Trigonal HfWVC3 from first principles

The starting structure is that of TiWTaC3 (P3m1), with Ta replaced by V and Ti replaced by Hf.

Structure relaxed by PBE in a DFT program. Relaxed separately: the machine-learned potential PET-OMAD-S.

Computing times, on virtual CPUs of a shared Intel Xeon (Granite Rapids) server
Method | k-points | One run
PBE | 14×14×5 | 49 s on 1 CPU
PET-OMAD-S | n/a | under 1 s on 1 CPU
One run is the wall time to compute the 6-atom cell from scratch, at fixed geometry with those k-points, plus any analysis of its bands, orbitals and charges, which differs between methods.

The density of states is a broadened average over interpolated bands, and can be 20% or more from the value at the Fermi level itself. The formation energy's elemental references include diamond-cubic C.

data_HfWVC3
_symmetry_space_group_name_H-M 'P3m1'
_symmetry_Int_Tables_number 156
_cell_length_a 3.126
_cell_length_b 3.126
_cell_length_c 7.535
_cell_angle_alpha 90
_cell_angle_beta 90
_cell_angle_gamma 120
loop_
_atom_site_label
_atom_site_fract_x
_atom_site_fract_y
_atom_site_fract_z
C1 0.3333 0.6667 0.6797
C2 0 0 0.0088
C3 0.6667 0.3333 0.3151
V1 0.3333 0.6667 0.1553
Hf1 0 0 0.4922
W1 0.6667 0.3333 0.8489

Formation energy (eV/atom): PBE gives −0.423, PET-OMAD-S gives −0.475
Volume per atom (Å³): PBE gives 10.63, PET-OMAD-S gives 10.35
Bulk modulus (GPa): PBE gives 290, PET-OMAD-S gives 289
Density of states at E_F (states/eV per atom): PBE gives 0.46
Shear modulus (GPa): PBE gives 178, PET-OMAD-S gives 177
Highest phonon at Γ (cm⁻¹): PBE gives 649, PET-OMAD-S gives 695

It has no band gap in PBE, and the states at the Fermi level are mainly V d and W d.

At 0 K, PBE finds no imaginary vibration at the zone centre, though PET-OMAD-S finds it unstable, with imaginary vibration in a supercell of 24 atoms (down to 60i cm⁻¹).